Crystal record: Ti3Ga5 (Pmmm)

The starting structure is a calculated one from the Alexandria database (agm005535227).

r2SCAN: meta-GGA DFT (VASP), gave the structure
HSE06: hybrid DFT (VASP), at the r2SCAN geometry
SevenNet-l3i5: machine-learned potential, relaxed for itself
AM05: plane-wave DFT (VASP), at the r2SCAN geometry

Computing times, on virtual CPUs of a shared Intel Xeon server
Method | k-points | One run
r2SCAN (VASP) | 10×10×5 | not given
r2SCAN (GPAW) | 10×10×5 | 3.3 min on 8 CPUs
AM05 (VASP) | 10×10×5 | not given
MVS (VASP) | 10×10×5 | not given
HSE06 (VASP) | 8×8×4 | not given
SevenNet-l3i5 | n/a | under 1 s on 1 CPU
PBEsol+DMFT (w2dynamics) | 10×10×4 | not given
One run is the wall time to compute the 8-atom cell from scratch, at fixed geometry with those k-points, plus any analysis of its bands, orbitals and charges, which differs between methods. HSE06 (VASP) takes its exact exchange from every second k-point along each axis. DMFT's k-points and times are for primitive cells, which can have fewer atoms, and one run covers its bands and all the iterations of its loop.

HSE06 tends to make a metal's bands too wide and its moments too large, so a GGA is often nearer to measurement. The density of states is a broadened average over interpolated bands, and can be 20% or more from the value at the Fermi level itself.

data_Ti3Ga5
_symmetry_space_group_name_H-M 'Pmmm'
_symmetry_Int_Tables_number 47
_cell_length_a 3.836
_cell_length_b 3.996
_cell_length_c 8.082
_cell_angle_alpha 90
_cell_angle_beta 90
_cell_angle_gamma 90
loop_
_atom_site_label
_atom_site_fract_x
_atom_site_fract_y
_atom_site_fract_z
Ti1 0 0 0
Ti2 0.5 0 0.2697
Ga1 0 0 0.5
Ga2 0.5 0.5 0
Ga3 0.5 0.5 0.5
Ga4 0 0.5 0.2346

Formation energy (eV/atom): r2SCAN gives −0.485, SevenNet-l3i5 gives −0.454
Volume per atom (Å³): r2SCAN gives 15.49, SevenNet-l3i5 gives 15.86
Bulk modulus (GPa): SevenNet-l3i5 gives 103
Density of states at E_F (states/eV per atom): r2SCAN gives 0.48, HSE06 gives 0.32, AM05 gives 0.54

It has no band gap in r2SCAN, and the states at the Fermi level are mainly Ti d. It has none in HSE06 either. Dynamical mean-field theory (PBEsol+DMFT in w2dynamics; U = 3.7 eV and J = 0.57 eV on Ti d) describes the paramagnet at 600 K. Such results depend on U and J. The paramagnet is a Fermi liquid. It has a mass enhancement of 1.2 and no large unscreened d moment.

At 0 K, SevenNet-l3i5 finds no imaginary vibration in a supercell of 32 atoms.